Relaxed structures: CaSn2Te3

Films of CaSn2Te3 with (11-20) faces were cut to different thicknesses. Each has the bulk's composition, and bare surfaces. Indices refer to the conventional cell of the ordered crystal (P-3m1). On the cubic axes of the simpler crystal in which Ca and Sn aren't told apart, (11-20) is of the type {110}. The in-plane lattice was held at the bulk's, and all atoms relaxed.

The (11-20) surface of CaSn2Te3 (P-3m1), 4.5 Å film, relaxed in HSE06:
12
Lattice="11.1075 0 0 0 7.8162 0 0 0 15.2289" pbc="T T F"
Te 2.022 1.666 6.436
Te 9.086 6.15 6.436
Te 5.554 3.908 6.616
Sn 7.369 1.201 6.688
Sn 3.738 6.615 6.688
Ca 0 3.908 7.152
Ca 0 0 8.077
Sn 3.738 2.707 8.541
Sn 7.369 5.109 8.541
Te 5.554 0 8.613
Te 9.086 2.242 8.793
Te 2.022 5.574 8.793

The (11-20) surface of CaSn2Te3 (P-3m1), 4.5 Å film, relaxed in PBEsol:
12
Lattice="10.9937 0 0 0 7.7212 0 0 0 15.2289" pbc="T T F"
Te 1.986 1.611 6.428
Te 9.008 6.11 6.428
Te 5.497 3.861 6.567
Sn 7.293 1.18 6.711
Sn 3.7 6.541 6.711
Ca 0 3.861 7.118
Ca 0 0 8.111
Sn 3.7 2.68 8.518
Sn 7.293 5.041 8.518
Te 5.497 0 8.662
Te 9.008 2.249 8.801
Te 1.986 5.472 8.801

The (11-20) surface of CaSn2Te3 (P-3m1), 4.5 Å film, relaxed in r2SCAN:
12
Lattice="11.127 0 0 0 7.8265 0 0 0 15.2289" pbc="T T F"
Te 2.015 1.664 6.437
Te 9.112 6.162 6.437
Te 5.563 3.913 6.631
Sn 7.392 1.209 6.678
Sn 3.735 6.618 6.678
Ca 0 3.913 7.141
Ca 0 0 8.088
Te 5.563 0 8.598
Sn 3.735 2.705 8.551
Sn 7.392 5.122 8.551
Te 9.112 2.249 8.792
Te 2.015 5.577 8.792

The (11-20) surface of CaSn2Te3 (P-3m1), 6.7 Å film, relaxed in HSE06:
18
Lattice="11.1075 0 0 0 7.8162 0 0 0 17.4578" pbc="T T F"
Te 5.554 3.908 6.436
Te 1.748 1.424 6.517
Te 9.359 6.392 6.517
Sn 7.157 1.529 6.611
Sn 3.951 6.287 6.611
Ca 0 3.908 6.68
Ca 0 0 8.729
Te 5.554 0 8.729
Sn 3.418 2.473 8.729
Te 9.057 2.512 8.729
Te 2.05 5.304 8.729
Sn 7.69 5.344 8.729
Sn 7.157 1.529 10.847
Ca 0 3.908 10.778
Sn 3.951 6.287 10.847
Te 1.748 1.424 10.941
Te 9.359 6.392 10.941
Te 5.554 3.908 11.022

The (11-20) surface of CaSn2Te3 (P-3m1), 6.7 Å film, relaxed in PBEsol:
18
Lattice="10.9937 0 0 0 7.7212 0 0 0 17.4578" pbc="T T F"
Te 1.809 1.347 6.549
Te 9.184 6.374 6.549
Sn 7.212 1.402 6.607
Te 5.497 3.861 6.581
Sn 3.782 6.319 6.607
Ca 0 3.861 6.679
Ca 0 0 8.729
Te 5.497 0 8.729
Sn 3.543 2.512 8.729
Te 9.03 2.521 8.729
Te 1.964 5.2 8.729
Sn 7.45 5.209 8.729
Ca 0 3.861 10.779
Te 1.809 1.347 10.909
Sn 7.212 1.402 10.85
Te 5.497 3.861 10.877
Sn 3.782 6.319 10.85
Te 9.184 6.374 10.909

The (11-20) surface of CaSn2Te3 (P-3m1), 6.7 Å film, relaxed in r2SCAN:
18
Lattice="11.127 0 0 0 7.8265 0 0 0 17.4578" pbc="T T F"
Te 1.75 1.424 6.514
Te 5.563 3.913 6.457
Te 9.377 6.402 6.514
Sn 7.179 1.53 6.601
Sn 3.948 6.297 6.601
Ca 0 3.913 6.676
Ca 0 0 8.729
Te 5.563 0 8.729
Sn 3.424 2.473 8.729
Te 9.085 2.518 8.729
Te 2.042 5.309 8.729
Sn 7.703 5.354 8.729
Ca 0 3.913 10.782
Te 1.75 1.424 10.944
Sn 7.179 1.53 10.857
Sn 3.948 6.297 10.857
Te 9.377 6.402 10.944
Te 5.563 3.913 11.001

The (11-20) surface of CaSn2Te3 (P-3m1), 8.9 Å film, relaxed in HSE06:
24
Lattice="11.1075 0 0 0 7.8162 0 0 0 19.6867" pbc="T T F"
Te 5.554 3.908 6.291
Te 1.854 1.447 6.384
Te 9.254 6.369 6.384
Sn 7.381 1.31 6.641
Sn 3.726 6.506 6.641
Ca 0 3.908 6.759
Sn 3.729 2.646 8.293
Sn 7.378 5.17 8.293
Ca 0 0 8.464
Te 5.554 0 8.534
Te 9.175 2.505 8.702
Te 1.932 5.312 8.702
Te 1.932 1.404 10.984
Te 9.175 6.413 10.984
Ca 0 3.908 11.222
Te 5.554 3.908 11.152
Sn 7.378 1.262 11.393
Sn 3.729 6.554 11.393
Ca 0 0 12.928
Sn 3.726 2.598 13.046
Sn 7.381 5.218 13.046
Te 9.254 2.461 13.303
Te 1.854 5.355 13.303
Te 5.554 0 13.395

The (11-20) surface of CaSn2Te3 (P-3m1), 8.9 Å film, relaxed in PBEsol:
24
Lattice="10.9937 0 0 0 7.7212 0 0 0 19.6867" pbc="T T F"
Te 1.816 1.396 6.438
Te 5.497 3.861 6.365
Te 9.177 6.325 6.438
Sn 7.304 1.281 6.739
Sn 3.69 6.44 6.739
Ca 0 3.861 6.8
Sn 3.685 2.607 8.367
Sn 7.308 5.115 8.367
Ca 0 0 8.518
Te 5.497 0 8.69
Te 9.096 2.501 8.775
Te 1.897 5.22 8.775
Te 1.897 1.359 10.912
Te 9.096 6.362 10.912
Te 5.497 3.861 10.996
Ca 0 3.861 11.169
Sn 7.308 1.254 11.32
Sn 3.685 6.467 11.32
Ca 0 0 12.886
Sn 3.69 2.58 12.947
Sn 7.304 5.141 12.947
Te 9.177 2.464 13.248
Te 1.816 5.257 13.248
Te 5.497 0 13.322

The (11-20) surface of CaSn2Te3 (P-3m1), 8.9 Å film, relaxed in r2SCAN:
24
Lattice="11.127 0 0 0 7.8265 0 0 0 19.6867" pbc="T T F"
Te 5.563 3.913 6.284
Te 1.844 1.443 6.392
Te 9.283 6.383 6.392
Sn 7.407 1.314 6.628
Sn 3.72 6.512 6.628
Ca 0 3.913 6.746
Sn 3.738 2.649 8.289
Sn 7.389 5.177 8.289
Ca 0 0 8.486
Te 5.563 0 8.517
Te 9.201 2.514 8.7
Te 1.926 5.312 8.7
Te 1.926 1.399 10.987
Te 9.201 6.428 10.987
Ca 0 3.913 11.201
Te 5.563 3.913 11.17
Sn 7.389 1.264 11.397
Sn 3.738 6.562 11.397
Ca 0 0 12.941
Sn 3.72 2.599 13.058
Sn 7.407 5.228 13.058
Te 9.283 2.47 13.295
Te 1.844 5.357 13.295
Te 5.563 0 13.402

The (11-20) surface of CaSn2Te3 (P-3m1), 11.1 Å film, relaxed in HSE06:
30
Lattice="11.1075 0 0 0 7.8162 0 0 0 21.9156" pbc="T T F"
Te 5.554 3.908 6.437
Te 1.804 1.405 6.452
Te 9.304 6.411 6.452
Sn 7.332 1.371 6.609
Sn 3.775 6.445 6.609
Ca 0 3.908 6.67
Sn 3.653 2.589 8.494
Sn 7.454 5.227 8.494
Ca 0 0 8.646
Te 5.554 0 8.572
Te 9.143 2.55 8.691
Te 1.965 5.266 8.691
Te 1.799 1.328 10.958
Sn 7.288 1.437 10.958
Ca 0 3.908 10.958
Te 5.554 3.908 10.958
Sn 3.819 6.38 10.958
Te 9.309 6.489 10.958
Te 9.143 2.55 13.225
Te 1.965 5.266 13.225
Ca 0 0 13.27
Te 5.554 0 13.344
Sn 3.653 2.589 13.421
Sn 7.454 5.227 13.421
Ca 0 3.908 15.246
Sn 7.332 1.371 15.307
Sn 3.775 6.445 15.307
Te 1.804 1.405 15.464
Te 5.554 3.908 15.479
Te 9.304 6.411 15.464

The (11-20) surface of CaSn2Te3 (P-3m1), 11.1 Å film, relaxed in PBEsol:
30
Lattice="10.9937 0 0 0 7.7212 0 0 0 21.9156" pbc="T T F"
Te 1.812 1.355 6.526
Te 5.497 3.861 6.502
Te 9.182 6.366 6.526
Sn 7.319 1.299 6.667
Ca 0 3.861 6.695
Sn 3.675 6.423 6.667
Sn 3.667 2.588 8.567
Sn 7.327 5.133 8.567
Ca 0 0 8.683
Te 5.497 0 8.664
Te 9.095 2.541 8.726
Te 1.899 5.18 8.726
Te 1.821 1.293 10.958
Sn 7.25 1.336 10.958
Ca 0 3.861 10.958
Te 5.497 3.861 10.958
Sn 3.744 6.385 10.958
Te 9.173 6.428 10.958
Ca 0 0 13.233
Te 9.095 2.541 13.189
Te 1.899 5.18 13.189
Te 5.497 0 13.252
Sn 3.667 2.588 13.349
Sn 7.327 5.133 13.349
Sn 7.319 1.299 15.248
Ca 0 3.861 15.221
Sn 3.675 6.423 15.248
Te 1.812 1.355 15.39
Te 5.497 3.861 15.414
Te 9.182 6.366 15.39

The (11-20) surface of CaSn2Te3 (P-3m1), 11.1 Å film, relaxed in r2SCAN:
30
Lattice="11.127 0 0 0 7.8265 0 0 0 21.9156" pbc="T T F"
Te 5.563 3.913 6.435
Te 1.802 1.406 6.45
Te 9.325 6.42 6.45
Sn 7.354 1.373 6.6
Sn 3.773 6.454 6.6
Ca 0 3.913 6.66
Sn 3.661 2.592 8.491
Sn 7.466 5.234 8.491
Ca 0 0 8.645
Te 5.563 0 8.57
Te 9.169 2.557 8.689
Te 1.958 5.27 8.689
Te 1.796 1.331 10.958
Sn 7.299 1.436 10.958
Ca 0 3.913 10.958
Te 5.563 3.913 10.958
Sn 3.828 6.39 10.958
Te 9.331 6.495 10.958
Te 9.169 2.557 13.227
Te 1.958 5.27 13.227
Ca 0 0 13.27
Te 5.563 0 13.346
Sn 3.661 2.592 13.424
Sn 7.466 5.234 13.424
Sn 7.354 1.373 15.316
Ca 0 3.913 15.255
Sn 3.773 6.454 15.316
Te 1.802 1.406 15.465
Te 5.563 3.913 15.48
Te 9.325 6.42 15.465
